Relaxed structures: Ru2Ge3

In Ru2Ge3, every Ru atom was replaced by Fe or Os. Each began in the structure of Ru2Ge3, and the atoms and the lattice relaxed within its symmetry.

Os2Ge3 (P-4c2), relaxed in r2SCAN (VASP):
{"group": "P-4c2", "cell": {"a": 5.778, "c": 9.3}, "sites": [["Ge", "4f", 0.1715, 0.1715, 0.75], ["Ge", "8j", 0.2176, 0.3493, 0.0854], ["Os", "2b", 0.5, 0.5, 0.25], ["Os", "2c", 0, 0, 0], ["Os", "4i", 0, 0.5, 0.3767]]}

Os2Ge3 (P-4c2), relaxed in LDA (Quantum ESPRESSO):
{"group": "P-4c2", "cell": {"a": 5.72, "c": 9.206}, "sites": [["Ge", "4f", 0.1706, 0.1706, 0.75], ["Ge", "8j", 0.217, 0.3507, 0.0851], ["Os", "2b", 0.5, 0.5, 0.25], ["Os", "2c", 0, 0, 0], ["Os", "4i", 0, 0.5, 0.3752]]}
